Relaxed structures: Ti3Mo3Co7

Biaxial strain was applied to Ti3Mo3Co7 in the (11-20) plane. Positive strain is tensile. The atoms and the rest of the lattice relaxed, so that the only stress is the imposed one.

Ti3Mo3Co7 (R3m), relaxed in r2SCAN:
{"group": "R3m", "cell": {"a": 4.702, "c": 25.401}, "sites": [["Co", "3a", 0, 0, 0.0001], ["Co", "9b", 0.0011, 0.5005, 0.5909], ["Co", "9b", 0.167, 0.3339, 0.7429], ["Mo", "3a", 0, 0, 0.1639], ["Mo", "3a", 0, 0, 0.3458], ["Mo", "3a", 0, 0, 0.8347], ["Ti", "3a", 0, 0, 0.4486], ["Ti", "3a", 0, 0, 0.5506], ["Ti", "3a", 0, 0, 0.6551]]}

Ti3Mo3Co7 (R3m), relaxed in r2SCAN+rVV10:
{"group": "R3m", "cell": {"a": 4.69, "c": 25.328}, "sites": [["Co", "3a", 0, 0, 0], ["Co", "9b", 0.0009, 0.5005, 0.5909], ["Co", "9b", 0.1669, 0.3338, 0.7428], ["Mo", "3a", 0, 0, 0.1639], ["Mo", "3a", 0, 0, 0.346], ["Mo", "3a", 0, 0, 0.8347], ["Ti", "3a", 0, 0, 0.4488], ["Ti", "3a", 0, 0, 0.5506], ["Ti", "3a", 0, 0, 0.6549]]}

Ti3Mo3Co7 (R3m), -1.5% biaxial strain in the (11-20) plane, relaxed in r2SCAN:
{"group": "Cm", "cell": {"a": 8.022, "b": 4.754, "c": 8.758, "beta": 107.78}, "sites": [["Co", "2a", 0.001, 0, 0.9999], ["Co", "2a", 0.0891, 0, 0.7697], ["Co", "2a", 0.4102, 0.5, 0.2297], ["Co", "4b", 0.1596, 0.2497, 0.2281], ["Co", "4b", 0.3408, 0.2506, 0.7734], ["Mo", "2a", 0.1643, 0, 0.4925], ["Mo", "2a", 0.3342, 0.5, 0.5037], ["Mo", "2a", 0.3455, 0, 0.0386], ["Ti", "2a", 0.0497, 0.5, 0.6514], ["Ti", "2a", 0.1557, 0.5, 0.9645], ["Ti", "2a", 0.4496, 0, 0.3469]]}

Ti3Mo3Co7 (R3m), -1.5% biaxial strain in the (11-20) plane, relaxed in PBEsol:
{"group": "Cm", "cell": {"a": 7.991, "b": 4.736, "c": 8.698, "beta": 107.83}, "sites": [["Co", "2a", 0.0004, 0, 0.9994], ["Co", "2a", 0.0894, 0, 0.769], ["Co", "2a", 0.4099, 0.5, 0.2302], ["Co", "4b", 0.1598, 0.2504, 0.2283], ["Co", "4b", 0.3403, 0.2499, 0.7724], ["Mo", "2a", 0.1648, 0, 0.4935], ["Mo", "2a", 0.334, 0.5, 0.5032], ["Mo", "2a", 0.3466, 0, 0.041], ["Ti", "2a", 0.0495, 0.5, 0.6507], ["Ti", "2a", 0.1552, 0.5, 0.963], ["Ti", "2a", 0.4501, 0, 0.3488]]}

Ti3Mo3Co7 (R3m), -1.5% biaxial strain in the (11-20) plane, relaxed in r2SCAN+rVV10:
{"group": "Cm", "cell": {"a": 8.002, "b": 4.742, "c": 8.733, "beta": 107.78}, "sites": [["Co", "2a", 0.0009, 0, 0.9998], ["Co", "2a", 0.0893, 0, 0.7698], ["Co", "2a", 0.41, 0.5, 0.2295], ["Co", "4b", 0.1596, 0.2498, 0.228], ["Co", "4b", 0.3408, 0.2505, 0.7733], ["Mo", "2a", 0.1643, 0, 0.4926], ["Mo", "2a", 0.3342, 0.5, 0.5037], ["Mo", "2a", 0.3458, 0, 0.0393], ["Ti", "2a", 0.0496, 0.5, 0.6513], ["Ti", "2a", 0.1555, 0.5, 0.9639], ["Ti", "2a", 0.4497, 0, 0.3473]]}

Ti3Mo3Co7 (R3m), -0.75% biaxial strain in the (11-20) plane, relaxed in r2SCAN:
{"group": "Cm", "cell": {"a": 8.083, "b": 4.728, "c": 8.825, "beta": 107.78}, "sites": [["Co", "2a", 0.0006, 0, 0.0001], ["Co", "2a", 0.0896, 0, 0.7711], ["Co", "2a", 0.41, 0.5, 0.2292], ["Co", "4b", 0.1596, 0.2496, 0.2283], ["Co", "4b", 0.3409, 0.2507, 0.7731], ["Mo", "2a", 0.1641, 0, 0.4921], ["Mo", "2a", 0.3345, 0.5, 0.5039], ["Mo", "2a", 0.3456, 0, 0.038], ["Ti", "2a", 0.0501, 0.5, 0.6516], ["Ti", "2a", 0.1554, 0.5, 0.9648], ["Ti", "2a", 0.4492, 0, 0.3464]]}

Ti3Mo3Co7 (R3m), -0.75% biaxial strain in the (11-20) plane, relaxed in PBEsol:
{"group": "Cm", "cell": {"a": 8.052, "b": 4.709, "c": 8.764, "beta": 107.83}, "sites": [["Co", "2a", 0.0002, 0, 0.9995], ["Co", "2a", 0.0898, 0, 0.7702], ["Co", "2a", 0.4097, 0.5, 0.2295], ["Co", "4b", 0.1598, 0.2503, 0.2285], ["Co", "4b", 0.3404, 0.25, 0.7721], ["Mo", "2a", 0.1645, 0, 0.4931], ["Mo", "2a", 0.3343, 0.5, 0.5034], ["Mo", "2a", 0.3466, 0, 0.0406], ["Ti", "2a", 0.0499, 0.5, 0.6509], ["Ti", "2a", 0.1549, 0.5, 0.9632], ["Ti", "2a", 0.4497, 0, 0.3483]]}

Ti3Mo3Co7 (R3m), -0.75% biaxial strain in the (11-20) plane, relaxed in r2SCAN+rVV10:
{"group": "Cm", "cell": {"a": 8.063, "b": 4.716, "c": 8.8, "beta": 107.78}, "sites": [["Co", "2a", 0.0005, 0, 0], ["Co", "2a", 0.0898, 0, 0.7712], ["Co", "2a", 0.4099, 0.5, 0.229], ["Co", "4b", 0.1595, 0.2497, 0.2282], ["Co", "4b", 0.3409, 0.2506, 0.7731], ["Mo", "2a", 0.1641, 0, 0.4922], ["Mo", "2a", 0.3345, 0.5, 0.5039], ["Mo", "2a", 0.3459, 0, 0.0387], ["Ti", "2a", 0.0501, 0.5, 0.6515], ["Ti", "2a", 0.1552, 0.5, 0.9642], ["Ti", "2a", 0.4493, 0, 0.3468]]}

Ti3Mo3Co7 (R3m), +0.75% biaxial strain in the (11-20) plane, relaxed in r2SCAN:
{"group": "Cm", "cell": {"a": 8.206, "b": 4.677, "c": 8.958, "beta": 107.78}, "sites": [["Co", "2a", 0.0913, 0, 0.7746], ["Co", "2a", 0.4095, 0.5, 0.2279], ["Co", "2a", 0.4994, 0.5, 0.0004], ["Co", "4b", 0.1591, 0.2495, 0.2288], ["Co", "4b", 0.3416, 0.2509, 0.7722], ["Mo", "2a", 0.1637, 0, 0.4911], ["Mo", "2a", 0.3349, 0.5, 0.5043], ["Mo", "2a", 0.3458, 0, 0.0362], ["Ti", "2a", 0.0512, 0.5, 0.6521], ["Ti", "2a", 0.1548, 0.5, 0.966], ["Ti", "2a", 0.448, 0, 0.3453]]}

Ti3Mo3Co7 (R3m), +0.75% biaxial strain in the (11-20) plane, relaxed in PBEsol:
{"group": "Cm", "cell": {"a": 8.174, "b": 4.659, "c": 8.896, "beta": 107.83}, "sites": [["Co", "2a", 0.0913, 0, 0.7733], ["Co", "2a", 0.4091, 0.5, 0.2281], ["Co", "2a", 0.4995, 0.5, 0.9998], ["Co", "4b", 0.1595, 0.2501, 0.2292], ["Co", "4b", 0.3409, 0.2502, 0.7712], ["Mo", "2a", 0.164, 0, 0.4923], ["Mo", "2a", 0.3347, 0.5, 0.5037], ["Mo", "2a", 0.3467, 0, 0.0392], ["Ti", "2a", 0.0509, 0.5, 0.6514], ["Ti", "2a", 0.1543, 0.5, 0.9642], ["Ti", "2a", 0.4487, 0, 0.3472]]}

Ti3Mo3Co7 (R3m), +0.75% biaxial strain in the (11-20) plane, relaxed in r2SCAN+rVV10:
{"group": "Cm", "cell": {"a": 8.185, "b": 4.665, "c": 8.933, "beta": 107.78}, "sites": [["Co", "2a", 0.0913, 0, 0.7745], ["Co", "2a", 0.4094, 0.5, 0.2278], ["Co", "2a", 0.4995, 0.5, 0.0003], ["Co", "4b", 0.1591, 0.2496, 0.2287], ["Co", "4b", 0.3415, 0.2508, 0.7723], ["Mo", "2a", 0.1638, 0, 0.4913], ["Mo", "2a", 0.3349, 0.5, 0.5043], ["Mo", "2a", 0.3461, 0, 0.037], ["Ti", "2a", 0.0511, 0.5, 0.6519], ["Ti", "2a", 0.1546, 0.5, 0.9653], ["Ti", "2a", 0.4482, 0, 0.3457]]}

Ti3Mo3Co7 (R3m), +1.5% biaxial strain in the (11-20) plane, relaxed in r2SCAN:
{"group": "Cm", "cell": {"a": 8.267, "b": 4.652, "c": 9.025, "beta": 107.78}, "sites": [["Co", "2a", 0.0012, 0, 0.9993], ["Co", "2a", 0.091, 0, 0.7729], ["Co", "2a", 0.4075, 0.5, 0.2234], ["Co", "4b", 0.1578, 0.249, 0.2284], ["Co", "4b", 0.3414, 0.2506, 0.7708], ["Mo", "2a", 0.1541, 0.5, 0.9651], ["Mo", "2a", 0.165, 0, 0.4955], ["Mo", "2a", 0.3364, 0.5, 0.5094], ["Ti", "2a", 0.0528, 0.5, 0.6553], ["Ti", "2a", 0.3453, 0, 0.0332], ["Ti", "2a", 0.4482, 0, 0.3476]]}

Ti3Mo3Co7 (R3m), +1.5% biaxial strain in the (11-20) plane, relaxed in PBEsol:
{"group": "Cm", "cell": {"a": 8.234, "b": 4.635, "c": 8.963, "beta": 107.83}, "sites": [["Co", "2a", 0.001, 0, 0], ["Co", "2a", 0.0914, 0, 0.7728], ["Co", "2a", 0.4076, 0.5, 0.2248], ["Co", "4b", 0.1587, 0.2497, 0.2294], ["Co", "4b", 0.3408, 0.2499, 0.7703], ["Mo", "2a", 0.1533, 0.5, 0.9618], ["Mo", "2a", 0.1651, 0, 0.4962], ["Mo", "2a", 0.3362, 0.5, 0.5082], ["Ti", "2a", 0.0519, 0.5, 0.6534], ["Ti", "2a", 0.3459, 0, 0.0352], ["Ti", "2a", 0.4486, 0, 0.3484]]}

Ti3Mo3Co7 (R3m), +1.5% biaxial strain in the (11-20) plane, relaxed in r2SCAN+rVV10:
{"group": "Cm", "cell": {"a": 8.246, "b": 4.641, "c": 8.999, "beta": 107.78}, "sites": [["Co", "2a", 0.0011, 0, 0.9994], ["Co", "2a", 0.0911, 0, 0.773], ["Co", "2a", 0.4076, 0.5, 0.2235], ["Co", "4b", 0.158, 0.2492, 0.2282], ["Co", "4b", 0.3413, 0.2504, 0.771], ["Mo", "2a", 0.1539, 0.5, 0.9642], ["Mo", "2a", 0.165, 0, 0.4955], ["Mo", "2a", 0.3364, 0.5, 0.5092], ["Ti", "2a", 0.0525, 0.5, 0.6548], ["Ti", "2a", 0.3456, 0, 0.034], ["Ti", "2a", 0.4483, 0, 0.3478]]}

Ti3Mo3Co7 (R3m), +1.5% biaxial strain in the (11-20) plane, other dimensions held, relaxed in r2SCAN:
{"group": "Cm", "cell": {"a": 8.267, "b": 4.702, "c": 9.025, "beta": 107.78}, "sites": [["Co", "2a", 0.0917, 0, 0.7755], ["Co", "2a", 0.4096, 0.5, 0.2281], ["Co", "2a", 0.4992, 0.5, 0.0008], ["Co", "4b", 0.1588, 0.2491, 0.2293], ["Co", "4b", 0.342, 0.2512, 0.7719], ["Mo", "2a", 0.1636, 0, 0.4907], ["Mo", "2a", 0.3349, 0.5, 0.5042], ["Mo", "2a", 0.3452, 0, 0.034], ["Ti", "2a", 0.0514, 0.5, 0.6526], ["Ti", "2a", 0.1552, 0.5, 0.9676], ["Ti", "2a", 0.4474, 0, 0.3442]]}

Ti3Mo3Co7 (R3m), +1.5% biaxial strain in the (11-20) plane, other dimensions held, relaxed in PBEsol:
{"group": "Cm", "cell": {"a": 8.234, "b": 4.684, "c": 8.963, "beta": 107.83}, "sites": [["Co", "2a", 0.0007, 0, 0], ["Co", "2a", 0.0908, 0, 0.7718], ["Co", "2a", 0.4085, 0.5, 0.2262], ["Co", "4b", 0.1589, 0.2495, 0.229], ["Co", "4b", 0.3406, 0.2501, 0.7703], ["Mo", "2a", 0.1537, 0.5, 0.9625], ["Mo", "2a", 0.1653, 0, 0.4964], ["Mo", "2a", 0.3361, 0.5, 0.5081], ["Ti", "2a", 0.0518, 0.5, 0.6539], ["Ti", "2a", 0.3453, 0, 0.0344], ["Ti", "2a", 0.4489, 0, 0.3482]]}

Ti3Mo3Co7 (R3m), +1.5% biaxial strain in the (11-20) plane, other dimensions held, relaxed in r2SCAN+rVV10:
{"group": "Cm", "cell": {"a": 8.246, "b": 4.69, "c": 8.999, "beta": 107.78}, "sites": [["Co", "2a", 0.0914, 0, 0.7751], ["Co", "2a", 0.4096, 0.5, 0.2279], ["Co", "2a", 0.4993, 0.5, 0.0006], ["Co", "4b", 0.1589, 0.2493, 0.229], ["Co", "4b", 0.3418, 0.2511, 0.7722], ["Mo", "2a", 0.1636, 0, 0.4909], ["Mo", "2a", 0.3349, 0.5, 0.5043], ["Mo", "2a", 0.3456, 0, 0.0349], ["Ti", "2a", 0.0514, 0.5, 0.6524], ["Ti", "2a", 0.1551, 0.5, 0.9668], ["Ti", "2a", 0.4476, 0, 0.3447]]}
